BaMnGe3O9 (P-6c2)

The starting structure is that of BaTiSi3O9 (P-6c2), with Ti replaced by Mn, and Si replaced by Ge.

VASP relaxed the atoms and the lattice in PBE+U, with PBE PAW potentials (O, Mn_pv, Ge_d, Ba_sv_GW), a 520 eV cutoff, Gaussian smearing of 0.05 eV, U = 3.9 eV on Mn d and 4×4×2 k-points along the computed cell's own vectors. r2SCAN was run once at that geometry, with no U, from the same starting spins. The spins are collinear and spin–orbit coupling is left out, so no moment has an orbital part. An atom's moment is the part within a sphere round it, so the atoms' moments needn't add up to the cell's. In a test, such moments on V to Ni lay typically 0.2 to 0.4 μB from measured ordered moments. In a test, a search of spin orders like the one below ended with antiparallel spins for three in four known antiferromagnets, and with parallel ones for seven in eight ferromagnets.

Computing times, on virtual CPUs of a shared server
Method | k-points | Work | Runs | Total CPU time
PBE+U (VASP) | 4×4×2 | 1 cell of 28 atoms, relaxed | 4 | 2.3 h
r2SCAN (VASP) | 4×4×2 | 1 cell of 28 atoms, fixed geometry | 1 | 59 min
A total includes any relaxation, mostly from another method's geometry, and further runs for band edges, spin states, other properties or references, whose cells and meshes can differ.

The PBE+U formation energy is against the pure elements, each relaxed by the same method but with no U on Mn. It includes the fitted corrections of Wang et al. (2021) that the Materials Project uses: −0.687 eV for each O and −1.668 eV for each Mn. In a test on known compounds, such values lay typically 0.05 eV per atom from measured enthalpies, and over 0.18 in one case of ten. It doesn't show whether the crystal is stable against other compounds.

Net spin moment of the 28-atom cell: PBE+U gives 0.00 μB, r2SCAN gives 0.00 μB
Formation energy: PBE+U gives −2.273 eV/atom
Volume: PBE+U gives 14.72 Å³ per atom

In PBE+U the state given has antiparallel spins that cancel, and a gap at the computed k-points. Its spins started with sizes of 5 μB on Mn. The crystal was first relaxed from a start with parallel spins, and one other pattern of signs was then tried at that geometry. That lay 3 meV per atom of Mn below the first state, so it was relaxed in its turn and is the one given. The first had parallel spins, with a net moment of 6.00 μB for this cell. So small a difference leaves the true order open. The relaxation kept the symmetry of the atoms and their starting spins. Any distortions of under 0.02 Å were then averaged out.

The crystal is hexagonal (P-6c2). Its 28-atom cell in POSCAR format:
BaMnGe3O9
1.0
6.845 0 0
-3.4225 5.9279 0
0 0 10.1565
O Mn Ge Ba
18 2 6 2
Direct
0.4237 0.3127 0.6049
0.6873 0.5763 0.3951
0.889 0.5763 0.6049
0.6873 0.111 0.8951
0.889 0.5763 0.8951
0.4237 0.3127 0.8951
0.889 0.3127 0.1049
0.4237 0.111 0.1049
0.6149 0.8653 0.25
0.2504 0.3851 0.25
0.1347 0.7496 0.25
0.1347 0.3851 0.75
0.889 0.3127 0.3951
0.6149 0.7496 0.75
0.2504 0.8653 0.75
0.4237 0.111 0.3951
0.6873 0.5763 0.1049
0.6873 0.111 0.6049
0.6667 0.3333 0.5
0.6667 0.3333 0
0.5467 0.5737 0.25
0.5467 0.9729 0.75
0.0271 0.5737 0.75
0.0271 0.4533 0.25
0.4263 0.9729 0.25
0.4263 0.4533 0.75
0 0 0.5
0 0 0

Spin moments in μB, in the same order of atoms:
PBE+U: −0.03 −0.03 −0.03 0.03 0.03 0.03 0.03 0.03 0.00 0.00 0.00 0.00 −0.03 0.00 0.00 −0.03 0.03 −0.03 3.06 −3.06 0.00 0.00 0.00 0.00 0.00 0.00 0.00 0.00
r2SCAN: 0.00 0.00 0.00 0.00 0.00 0.00 0.00 0.00 0.00 0.00 0.00 0.00 0.00 0.00 0.00 0.00 0.00 0.00 2.86 −2.86 0.00 0.00 0.00 0.00 0.00 0.00 0.00 0.00